Relaxed structures: Au3InSnBi

One point defect at a time was put into Au3InSnBi: In-on-Bi antisite; Bi interstitial. The perfect cell has 24 atoms. Its lattice was held, and the atoms relaxed.

Au3InSnBi (R3), relaxed in r2SCAN+D3(BJ)-ATM:
{"group": "R3", "cell": {"a": 6.547, "c": 11.168}, "sites": [["Au", "9b", 0.0041, 0.7454, 0.8314], ["Bi", "3a", 0, 0, 0.3398], ["In", "3a", 0, 0, 0.6227], ["Sn", "3a", 0, 0, 0.0434]]}

A neutral In-on-Bi antisite in Au3InSnBi (R3), 24-atom cell, relaxed in r2SCAN:
{"group": "R3", "cell": {"a": 13.17, "c": 11.184}, "sites": [["Au", "9b", 0.0003, 0.1276, 0.8266], ["Au", "9b", 0.0375, 0.1991, 0.1731], ["Au", "9b", 0.0403, 0.7047, 0.1667], ["Au", "9b", 0.1657, 0.4627, 0.1578], ["Bi", "9b", 0.167, 0.8318, 0.6753], ["In", "3a", 0, 0, 0.3353], ["In", "3a", 0, 0, 0.6152], ["In", "9b", 0.0055, 0.5033, 0.6252], ["Sn", "3a", 0, 0, 0.0419], ["Sn", "9b", 0.1664, 0.8313, 0.3777]]}

A neutral In-on-Bi antisite in Au3InSnBi (R3), 24-atom cell, relaxed in PBEsol:
{"group": "R3", "cell": {"a": 12.98, "c": 11.198}, "sites": [["Au", "9b", 0.0378, 0.2009, 0.1727], ["Au", "9b", 0.04, 0.7046, 0.1663], ["Au", "9b", 0.1276, 0.0004, 0.8304], ["Au", "9b", 0.1658, 0.4633, 0.1583], ["Bi", "9b", 0.1668, 0.3342, 0.6716], ["In", "3a", 0, 0, 0.3365], ["In", "3a", 0, 0, 0.6184], ["In", "9b", 0.0043, 0.5032, 0.6245], ["Sn", "3a", 0, 0, 0.0449], ["Sn", "9b", 0.1673, 0.8306, 0.3763]]}

A neutral In-on-Bi antisite in Au3InSnBi (R3), 24-atom cell, relaxed in r2SCAN+D3(BJ)-ATM:
{"group": "R3", "cell": {"a": 13.094, "c": 11.168}, "sites": [["Au", "9b", 0, 0.1278, 0.8273], ["Au", "9b", 0.0372, 0.1989, 0.1734], ["Au", "9b", 0.0399, 0.7047, 0.1666], ["Au", "9b", 0.1659, 0.4629, 0.158], ["Bi", "9b", 0.1675, 0.8323, 0.6744], ["In", "3a", 0, 0, 0.3356], ["In", "3a", 0, 0, 0.616], ["In", "9b", 0.0053, 0.5034, 0.6251], ["Sn", "3a", 0, 0, 0.0417], ["Sn", "9b", 0.166, 0.8311, 0.3775]]}
